Relaxed structures: PtIn2

In PtIn2, every In atom was replaced by Mg, Al, Ga or Sn. Each began in the structure of PtIn2, and the atoms and the lattice relaxed within its symmetry.

PtMg2 (Fm-3m), held on the lattice of PtIn2, relaxed in PBE (VASP):
{"group": "Fm-3m", "cell": {"a": 6.479}, "sites": [["Mg", "8c", 0.25, 0.25, 0.25], ["Pt", "4a", 0, 0, 0]]}
